Relaxed structures: InGa7P6As2

The amount of Al in InGa7P6As2 was varied, by putting it in place of one Ga atom (site 4 of 7) in cells of 32 and 16 atoms. In each cell the atoms and the lattice relaxed.

InGa7P6As2 (Cm), relaxed in N12 (VASP):
{"group": "Cm", "cell": {"a": 25.621, "b": 3.905, "c": 6.766, "beta": 95.07}, "sites": [["As", "2a", 0.2793, 0.5, 0.5959], ["As", "2a", 0.2817, 0, 0.0907], ["Ga", "2a", 0.0016, 0, 0.0018], ["Ga", "2a", 0.1244, 0.5, 0.8777], ["Ga", "2a", 0.1271, 0, 0.372], ["Ga", "2a", 0.2453, 0, 0.7496], ["Ga", "2a", 0.2487, 0.5, 0.2481], ["Ga", "2a", 0.3747, 0.5, 0.6285], ["Ga", "2a", 0.3775, 0, 0.1219], ["In", "2a", 0.0004, 0.5, 0.501], ["P", "2a", 0.0327, 0.5, 0.859], ["P", "2a", 0.0355, 0, 0.3312], ["P", "2a", 0.1534, 0, 0.7183], ["P", "2a", 0.1569, 0.5, 0.2175], ["P", "2a", 0.4022, 0, 0.4678], ["P", "2a", 0.4086, 0.5, 0.9689]]}

InGa7P6As2 (Cm), relaxed in B3LYP (our DFT code):
{"group": "Cm", "cell": {"a": 26.191, "b": 3.99, "c": 6.92, "beta": 95.09}, "sites": [["As", "2a", 0.2796, 0.5, 0.5955], ["As", "2a", 0.2811, 0, 0.0912], ["Ga", "2a", 0.0012, 0, 0.001], ["Ga", "2a", 0.125, 0.5, 0.8778], ["Ga", "2a", 0.1267, 0, 0.3722], ["Ga", "2a", 0.246, 0, 0.7492], ["Ga", "2a", 0.2486, 0.5, 0.2489], ["Ga", "2a", 0.375, 0.5, 0.628], ["Ga", "2a", 0.3767, 0, 0.123], ["In", "2a", 0.0007, 0.5, 0.5007], ["P", "2a", 0.0329, 0.5, 0.8584], ["P", "2a", 0.0352, 0, 0.3304], ["P", "2a", 0.154, 0, 0.7182], ["P", "2a", 0.1569, 0.5, 0.2181], ["P", "2a", 0.4026, 0, 0.468], ["P", "2a", 0.4081, 0.5, 0.9694]]}

Al substituting for Ga (site 4 of 7) in InGa7P6As2 (Cm), 7.14% Al, relaxed in HSE06 (our DFT code):
32
Lattice="0.0098 -7.8785 -0.0031 -0.6087 3.9427 6.806 -12.9109 -1.9536 0.0052" pbc="T T T"
P -10.554 -5.898 0.209
P -10.557 -1.957 0.211
Ga -3.296 -5.903 0.831
Al -3.3 -1.964 0.833
P -0.927 -5.909 0.958
P -0.934 -1.969 0.956
Ga -6.489 -3.93 1.709
Ga -6.494 0.012 1.71
P -4.129 -3.933 1.92
P -4.134 0.003 1.922
Ga -9.9 -5.894 2.529
Ga -9.903 -1.955 2.531
As -7.458 -5.9 2.748
As -7.459 -1.961 2.751
In -0.309 -5.906 3.395
In -0.314 -1.967 3.393
P -10.705 -3.925 3.623
P -10.709 0.014 3.625
Ga -3.653 -3.934 4.275
Ga -3.658 0.01 4.276
P -1.314 -3.936 4.559
P -1.32 0.001 4.56
Ga -6.878 -1.957 5.113
Ga -6.883 1.982 5.112
P -4.528 -1.963 5.322
P -4.533 1.976 5.328
Ga -10.255 -3.923 5.971
Ga -10.261 0.016 5.974
As -7.809 -3.929 6.19
As -7.814 0.011 6.192
Ga -0.628 -3.933 6.797
Ga -0.633 0.004 6.798

Al substituting for Ga (site 4 of 7) in InGa7P6As2 (Cm), 7.14% Al, relaxed in PBEsol (our DFT code):
32
Lattice="-0.0015 -7.8522 -0.002 -0.604 3.9277 6.7775 -12.865 -1.9655 0.0117" pbc="T T T"
P -10.524 -5.892 0.213
P -10.523 -1.965 0.215
Ga -3.288 -5.889 0.83
Al -3.291 -1.963 0.833
P -0.931 -1.963 0.949
P -0.93 -5.889 0.953
Ga -6.468 -3.928 1.707
Ga -6.467 0.001 1.708
P -4.121 -3.931 1.918
P -4.121 0.003 1.919
Ga -9.876 -5.89 2.521
Ga -9.873 -1.964 2.522
As -7.44 -5.89 2.74
As -7.437 -1.964 2.743
In -0.315 -5.888 3.381
In -0.315 -1.962 3.379
P -10.67 -3.927 3.612
P -10.668 -0.002 3.615
Ga -3.646 -3.927 4.262
Ga -3.646 0.002 4.263
P -1.315 -3.925 4.541
P -1.315 0 4.542
Ga -6.858 -1.962 5.096
Ga -6.859 1.963 5.093
P -4.519 -1.963 5.302
P -4.519 1.963 5.302
Ga -10.227 -3.927 5.955
Ga -10.228 0 5.957
As -7.79 -3.926 6.168
As -7.79 0 6.17
Ga -0.631 -3.923 6.772
Ga -0.63 0.001 6.773

Al substituting for Ga (site 4 of 7) in InGa7P6As2 (Cm), 7.14% Al, relaxed in r2SCAN (our DFT code):
32
Lattice="-0.0016 -7.8641 0.0014 -0.6046 3.9307 6.7936 -12.8986 -1.9687 0.0108" pbc="T T T"
P -10.548 -5.901 0.214
P -10.546 -1.967 0.214
Ga -3.302 -5.899 0.835
Al -3.3 -1.967 0.836
P -0.937 -5.898 0.958
P -0.933 -1.966 0.953
Ga -6.489 -3.936 1.711
Ga -6.489 0 1.71
P -4.133 -3.934 1.922
P -4.133 0 1.921
Ga -9.899 -5.901 2.53
Ga -9.894 -1.969 2.53
As -7.459 -5.9 2.75
As -7.452 -1.968 2.751
In -0.318 -5.899 3.393
In -0.316 -1.967 3.39
P -10.696 -3.934 3.624
P -10.696 -0.003 3.624
Ga -3.658 -3.936 4.272
Ga -3.657 0 4.271
P -1.322 -3.932 4.556
P -1.322 -0.002 4.555
Ga -6.876 -1.969 5.109
Ga -6.877 1.963 5.105
P -4.527 -1.967 5.318
P -4.528 1.964 5.319
Ga -10.25 -3.935 5.97
Ga -10.25 -0.004 5.969
As -7.806 -3.935 6.186
As -7.805 -0.002 6.185
Ga -0.632 -3.932 6.789
Ga -0.632 -0.003 6.788

Al substituting for Ga (site 4 of 7) in InGa7P6As2 (Cm), 7.14% Al, relaxed in N12 (VASP):
32
Lattice="0 -7.8048 0.0009 -0.6002 3.9016 6.7402 -12.7986 -1.9511 0.0095" pbc="T T T"
P -10.476 -5.856 0.214
P -10.474 -1.947 0.215
Ga -3.257 -5.852 0.832
Al -3.266 -1.951 0.831
P -0.932 -1.951 0.948
P -0.916 -5.853 0.952
Ga -6.429 -3.906 1.693
Ga -6.431 -0.002 1.692
P -4.093 -3.898 1.903
P -4.094 -0.003 1.901
Ga -9.818 -5.852 2.51
Ga -9.814 -1.949 2.511
As -7.393 -5.856 2.73
As -7.389 -1.954 2.73
In -0.308 -5.852 3.367
In -0.312 -1.95 3.359
P -10.617 -3.9 3.592
P -10.616 0.001 3.592
Ga -3.631 -3.905 4.237
Ga -3.63 0.001 4.236
P -1.31 -3.9 4.511
P -1.308 0 4.511
Ga -6.818 -1.955 5.074
Ga -6.819 1.948 5.072
P -4.484 -1.952 5.28
P -4.485 1.951 5.285
Ga -10.185 -3.902 5.921
Ga -10.193 -0.001 5.922
As -7.754 -3.906 6.134
As -7.759 -0.003 6.135
Ga -0.636 -3.905 6.73
Ga -0.636 0.002 6.731

Al substituting for Ga (site 4 of 7) in InGa7P6As2 (Cm), 14.3% Al, relaxed in HSE06 (our DFT code):
16
Lattice="0 3.9413 0 0.6042 0 -6.8024 -12.9249 1.9706 0.0059" pbc="T T T"
P -9.963 1.971 -6.592
Al -2.703 1.971 -5.965
P -0.335 1.971 -5.846
Ga -5.898 3.941 -5.093
P -3.534 3.941 -4.88
Ga -9.314 1.971 -4.273
As -6.869 1.971 -4.052
In 0.288 1.971 -3.41
P -10.118 3.941 -3.181
Ga -3.056 3.941 -2.525
P -0.713 3.941 -2.247
Ga -6.281 1.971 -1.692
P -3.927 1.971 -1.475
Ga -9.665 3.941 -0.832
As -7.217 3.941 -0.615
Ga -0.025 3.941 -0.005

Al substituting for Ga (site 4 of 7) in InGa7P6As2 (Cm), 14.3% Al, relaxed in PBEsol (our DFT code):
16
Lattice="0 3.9263 0 0.6015 0 -6.7739 -12.8707 1.9631 0.0054" pbc="T T T"
P -9.92 1.963 -6.567
Al -2.692 1.963 -5.939
P -0.327 1.963 -5.826
Ga -5.871 3.926 -5.07
P -3.519 3.926 -4.853
Ga -9.278 1.963 -4.258
As -6.843 1.963 -4.038
In 0.287 1.963 -3.396
P -10.071 3.926 -3.167
Ga -3.046 3.926 -2.511
P -0.714 3.926 -2.234
Ga -6.259 1.963 -1.687
P -3.915 1.963 -1.472
Ga -9.625 3.926 -0.828
As -7.187 3.926 -0.611
Ga -0.02 3.926 -0.005

Al substituting for Ga (site 4 of 7) in InGa7P6As2 (Cm), 14.3% Al, relaxed in r2SCAN (our DFT code):
16
Lattice="0 3.9342 0 0.6039 0 -6.7912 -12.9036 1.9671 0.0071" pbc="T T T"
P -9.944 1.967 -6.581
Al -2.699 1.967 -5.954
P -0.331 1.967 -5.84
Ga -5.89 3.934 -5.083
P -3.531 3.934 -4.869
Ga -9.296 1.967 -4.266
As -6.857 1.967 -4.045
In 0.29 1.967 -3.403
P -10.093 3.934 -3.174
Ga -3.054 3.934 -2.519
P -0.717 3.934 -2.239
Ga -6.274 1.967 -1.69
P -3.925 1.967 -1.474
Ga -9.646 3.934 -0.829
As -7.204 3.934 -0.613
Ga -0.022 3.934 -0.006

Al substituting for Ga (site 4 of 7) in InGa7P6As2 (Cm), 14.3% Al, relaxed in N12 (VASP):
16
Lattice="0 3.9052 0 0.5984 0 -6.7382 -12.8059 1.9526 0.0053" pbc="T T T"
P -9.886 1.953 -6.526
Al -2.669 1.953 -5.905
P -0.335 1.953 -5.793
Ga -5.832 3.905 -5.05
P -3.49 3.905 -4.837
Ga -9.221 1.953 -4.233
As -6.794 1.953 -4.014
In 0.288 1.953 -3.382
P -10.023 3.905 -3.151
Ga -3.031 3.905 -2.499
P -0.709 3.905 -2.233
Ga -6.219 1.953 -1.67
P -3.885 1.953 -1.452
Ga -9.595 3.905 -0.82
As -7.16 3.905 -0.61
Ga -0.04 3.905 -0.012

Al substituting for Ga (site 4 of 7) in InGa7P6As2 (Cm), 14.3% Al, relaxed in r2SCAN+rVV10 (our DFT code):
16
Lattice="0 3.9224 0 0.6022 0 -6.7709 -12.8654 1.9612 0.0073" pbc="T T T"
P -9.914 1.961 -6.562
Al -2.69 1.961 -5.936
P -0.328 1.961 -5.824
Ga -5.871 3.922 -5.067
P -3.519 3.922 -4.853
Ga -9.268 1.961 -4.255
As -6.837 1.961 -4.034
In 0.291 1.961 -3.393
P -10.061 3.922 -3.164
Ga -3.047 3.922 -2.511
P -0.716 3.922 -2.232
Ga -6.259 1.961 -1.686
P -3.916 1.961 -1.47
Ga -9.618 3.922 -0.825
As -7.184 3.922 -0.61
Ga -0.02 3.922 -0.006

Al substituting for Ga (site 4 of 7) in InGa7P6As2 (Cm), 14.3% Al, relaxed in B3LYP (our DFT code):
16
Lattice="0 3.9881 0 0.6123 0 -6.8893 -13.0888 1.994 0.0066" pbc="T T T"
P -10.092 1.994 -6.674
Al -2.736 1.994 -6.041
P -0.349 1.994 -5.917
Ga -5.975 3.988 -5.158
P -3.579 3.988 -4.951
Ga -9.429 1.994 -4.324
As -6.951 1.994 -4.099
In 0.289 1.994 -3.454
P -10.252 3.988 -3.221
Ga -3.089 3.988 -2.56
P -0.718 3.988 -2.277
Ga -6.354 1.994 -1.711
P -3.97 1.994 -1.488
Ga -9.788 3.988 -0.844
As -7.305 3.988 -0.624
Ga -0.033 3.988 -0.006
